Relaxed structures: Fe4As5O13

In Fe4As5O13, every As atom was replaced by P or Sb. Each began in the structure of Fe4As5O13, and the atoms and the lattice relaxed within its symmetry.

Fe4As5O13 (P-1), spin-polarized, not the ground state, relaxed in r2SCAN:
{"group": "P-1", "cell": {"a": 9.009, "b": 9.09, "c": 9.148, "alpha": 94.19, "beta": 116.52, "gamma": 112.16}, "sites": [["As", "2i", 0.1001, 0.2917, 0.302], ["As", "2i", 0.1653, 0.3366, 0.8352], ["As", "2i", 0.2123, 0.933, 0.0991], ["As", "2i", 0.3015, 0.0535, 0.5427], ["As", "2i", 0.4712, 0.5911, 0.7402], ["Fe", "1c", 0, 0.5, 0], ["Fe", "1g", 0, 0.5, 0.5], ["Fe", "2i", 0.2629, 0.6986, 0.3808], ["Fe", "2i", 0.3503, 0.879, 0.806], ["Fe", "2i", 0.4658, 0.727, 0.1028], ["O", "2i", 0.0005, 0.6493, 0.3521], ["O", "2i", 0.0214, 0.8754, 0.8902], ["O", "2i", 0.0927, 0.7074, 0.6865], ["O", "2i", 0.1346, 0.7387, 0.1439], ["O", "2i", 0.1383, 0.4651, 0.221], ["O", "2i", 0.2267, 0.5248, 0.9751], ["O", "2i", 0.2655, 0.5654, 0.5559], ["O", "2i", 0.2908, 0.0667, 0.7342], ["O", "2i", 0.3712, 0.4116, 0.8041], ["O", "2i", 0.3727, 0.9083, 0.0432], ["O", "2i", 0.3777, 0.8961, 0.5803], ["O", "2i", 0.4802, 0.7626, 0.3527], ["O", "2i", 0.4823, 0.7401, 0.8854]]}

Fe4As5O13 (P-1), spin-polarized, not the ground state, relaxed in HISS:
{"group": "P-1", "cell": {"a": 9.016, "b": 9.141, "c": 9.153, "alpha": 93.91, "beta": 113.04, "gamma": 116.0}, "sites": [["As", "2i", 0.0994, 0.3, 0.2955], ["As", "2i", 0.1612, 0.8311, 0.3389], ["As", "2i", 0.214, 0.0964, 0.929], ["As", "2i", 0.2978, 0.5393, 0.051], ["As", "2i", 0.4645, 0.737, 0.5967], ["Fe", "1b", 0, 0, 0.5], ["Fe", "1g", 0, 0.5, 0.5], ["Fe", "2i", 0.2648, 0.3807, 0.6999], ["Fe", "2i", 0.3495, 0.804, 0.8841], ["Fe", "2i", 0.4676, 0.105, 0.7191], ["O", "2i", 0.0036, 0.3521, 0.6455], ["O", "2i", 0.022, 0.892, 0.8646], ["O", "2i", 0.092, 0.6847, 0.7084], ["O", "2i", 0.1368, 0.2216, 0.4683], ["O", "2i", 0.1443, 0.1464, 0.7385], ["O", "2i", 0.2184, 0.9715, 0.5179], ["O", "2i", 0.2617, 0.5513, 0.5667], ["O", "2i", 0.2946, 0.7322, 0.0653], ["O", "2i", 0.3631, 0.8, 0.4201], ["O", "2i", 0.372, 0.5785, 0.8962], ["O", "2i", 0.3724, 0.0379, 0.9125], ["O", "2i", 0.4695, 0.8725, 0.7431], ["O", "2i", 0.4892, 0.3725, 0.7674]]}

Fe4P5O13 (P-1), spin-polarized, not the ground state, relaxed in PBEsol (doubtful: the cells may be in different spin or electronic states, so their differences needn't come from the stated change):
{"group": "P-1", "cell": {"a": 8.882, "b": 8.922, "c": 9.0, "alpha": 92.81, "beta": 117.8, "gamma": 112.04}, "sites": [["Fe", "1c", 0, 0.5, 0], ["Fe", "1g", 0, 0.5, 0.5], ["Fe", "2i", 0.2632, 0.7017, 0.3792], ["Fe", "2i", 0.3453, 0.8801, 0.7977], ["Fe", "2i", 0.4729, 0.7299, 0.1], ["O", "2i", 0.0119, 0.3624, 0.6584], ["O", "2i", 0.0212, 0.8657, 0.8834], ["O", "2i", 0.0792, 0.7146, 0.6836], ["O", "2i", 0.1347, 0.4575, 0.2195], ["O", "2i", 0.1363, 0.737, 0.1309], ["O", "2i", 0.2361, 0.5209, 0.9747], ["O", "2i", 0.2666, 0.5722, 0.5661], ["O", "2i", 0.2893, 0.075, 0.7213], ["O", "2i", 0.3596, 0.9045, 0.5694], ["O", "2i", 0.3639, 0.4215, 0.8037], ["O", "2i", 0.3639, 0.9066, 0.0396], ["O", "2i", 0.4821, 0.7362, 0.8793], ["O", "2i", 0.4892, 0.7708, 0.3663], ["P", "2i", 0.0929, 0.2932, 0.2922], ["P", "2i", 0.176, 0.3565, 0.8355], ["P", "2i", 0.2035, 0.9126, 0.0817], ["P", "2i", 0.3075, 0.0635, 0.5465], ["P", "2i", 0.4554, 0.5924, 0.7408]]}

Fe4Sb5O13 (P-1), spin-polarized, not the ground state, relaxed in PBEsol:
{"group": "P-1", "cell": {"a": 9.094, "b": 9.18, "c": 9.464, "alpha": 116.66, "beta": 94.57, "gamma": 111.56}, "sites": [["Fe", "1d", 0.5, 0, 0], ["Fe", "1f", 0.5, 0, 0.5], ["Fe", "2i", 0.1201, 0.6487, 0.1757], ["Fe", "2i", 0.2728, 0.5417, 0.8952], ["Fe", "2i", 0.3162, 0.7519, 0.6312], ["O", "2i", 0.055, 0.2993, 0.7372], ["O", "2i", 0.0928, 0.6277, 0.9561], ["O", "2i", 0.0959, 0.9809, 0.1137], ["O", "2i", 0.1221, 0.5881, 0.4218], ["O", "2i", 0.25, 0.5475, 0.6753], ["O", "2i", 0.2548, 0.5182, 0.1054], ["O", "2i", 0.2607, 0.8898, 0.8554], ["O", "2i", 0.2925, 0.8944, 0.3148], ["O", "2i", 0.3415, 0.987, 0.6365], ["O", "2i", 0.398, 0.3823, 0.8095], ["O", "2i", 0.4602, 0.1336, 0.2133], ["O", "2i", 0.4603, 0.7513, 0.4627], ["O", "2i", 0.4694, 0.7733, 0.0179], ["Sb", "2i", 0.0355, 0.7814, 0.8855], ["Sb", "2i", 0.0432, 0.3177, 0.5344], ["Sb", "2i", 0.2837, 0.1092, 0.3206], ["Sb", "2i", 0.3125, 0.1532, 0.84], ["Sb", "2i", 0.41, 0.5151, 0.2612]]}

Fe4Sb5O13 (P-1), spin-polarized, not the ground state, relaxed in HISS:
{"group": "P-1", "cell": {"a": 9.286, "b": 9.341, "c": 9.43, "alpha": 94.48, "beta": 115.6, "gamma": 113.3}, "sites": [["Fe", "1c", 0, 0.5, 0], ["Fe", "1g", 0, 0.5, 0.5], ["Fe", "2i", 0.2553, 0.6908, 0.3746], ["Fe", "2i", 0.3501, 0.8818, 0.8157], ["Fe", "2i", 0.4595, 0.7232, 0.1005], ["O", "2i", 0.0087, 0.6449, 0.3595], ["O", "2i", 0.0203, 0.8803, 0.8955], ["O", "2i", 0.1022, 0.7103, 0.6835], ["O", "2i", 0.1297, 0.468, 0.2143], ["O", "2i", 0.1307, 0.7361, 0.1518], ["O", "2i", 0.218, 0.5249, 0.9783], ["O", "2i", 0.2479, 0.5511, 0.5356], ["O", "2i", 0.3058, 0.0603, 0.7457], ["O", "2i", 0.3701, 0.4102, 0.8017], ["O", "2i", 0.374, 0.9133, 0.0377], ["O", "2i", 0.3808, 0.8835, 0.5754], ["O", "2i", 0.4686, 0.7472, 0.8741], ["O", "2i", 0.4706, 0.7567, 0.3587], ["Sb", "2i", 0.1067, 0.2919, 0.3114], ["Sb", "2i", 0.1527, 0.3239, 0.8339], ["Sb", "2i", 0.2222, 0.9504, 0.1129], ["Sb", "2i", 0.2992, 0.046, 0.5355], ["Sb", "2i", 0.474, 0.5945, 0.7309]]}

Fe4Sb5O13 (P-1), held on the lattice of Fe4As5O13, spin-polarized, relaxed in r2SCAN:
{"group": "P-1", "cell": {"a": 9.006, "b": 9.092, "c": 9.146, "alpha": 94.2, "beta": 116.5, "gamma": 112.15}, "sites": [["Fe", "1c", 0, 0.5, 0], ["Fe", "1g", 0, 0.5, 0.5], ["Fe", "2i", 0.2591, 0.6894, 0.3758], ["Fe", "2i", 0.3563, 0.8772, 0.8138], ["Fe", "2i", 0.4641, 0.7323, 0.1019], ["O", "2i", 0.0127, 0.6618, 0.3672], ["O", "2i", 0.0155, 0.8972, 0.8889], ["O", "2i", 0.1072, 0.7022, 0.6923], ["O", "2i", 0.1224, 0.7397, 0.1495], ["O", "2i", 0.1422, 0.4629, 0.2167], ["O", "2i", 0.2272, 0.5318, 0.9779], ["O", "2i", 0.2553, 0.5462, 0.5411], ["O", "2i", 0.2809, 0.0567, 0.7394], ["O", "2i", 0.3779, 0.9108, 0.047], ["O", "2i", 0.3811, 0.3983, 0.8082], ["O", "2i", 0.3958, 0.8848, 0.5898], ["O", "2i", 0.4761, 0.7559, 0.3477], ["O", "2i", 0.4979, 0.7468, 0.8946], ["Sb", "2i", 0.1101, 0.2842, 0.3228], ["Sb", "2i", 0.1545, 0.3117, 0.8421], ["Sb", "2i", 0.2236, 0.9661, 0.1196], ["Sb", "2i", 0.2863, 0.0386, 0.527], ["Sb", "2i", 0.4947, 0.5862, 0.7372]]}

Fe4Sb5O13 (P-1), held on the lattice of Fe4As5O13, spin-polarized, relaxed in PBEsol:
{"group": "P-1", "cell": {"a": 8.956, "b": 9.02, "c": 9.135, "alpha": 94.35, "beta": 116.81, "gamma": 111.7}, "sites": [["Fe", "1c", 0, 0.5, 0], ["Fe", "1g", 0, 0.5, 0.5], ["Fe", "2i", 0.2549, 0.6851, 0.3729], ["Fe", "2i", 0.3569, 0.878, 0.8137], ["Fe", "2i", 0.4621, 0.7316, 0.102], ["O", "2i", 0.0147, 0.9067, 0.8852], ["O", "2i", 0.017, 0.6676, 0.3709], ["O", "2i", 0.1095, 0.702, 0.6933], ["O", "2i", 0.1168, 0.7421, 0.1474], ["O", "2i", 0.1431, 0.4592, 0.2156], ["O", "2i", 0.228, 0.5315, 0.9785], ["O", "2i", 0.2545, 0.5408, 0.5398], ["O", "2i", 0.2778, 0.0542, 0.7345], ["O", "2i", 0.377, 0.9097, 0.0459], ["O", "2i", 0.3828, 0.3957, 0.8093], ["O", "2i", 0.4063, 0.883, 0.596], ["O", "2i", 0.4703, 0.7538, 0.3415], ["O", "2i", 0.498, 0.2508, 0.1013], ["Sb", "2i", 0.1115, 0.2813, 0.3267], ["Sb", "2i", 0.1524, 0.3057, 0.8424], ["Sb", "2i", 0.2246, 0.9734, 0.121], ["Sb", "2i", 0.2923, 0.0364, 0.5246], ["Sb", "2i", 0.4996, 0.5854, 0.7397]]}
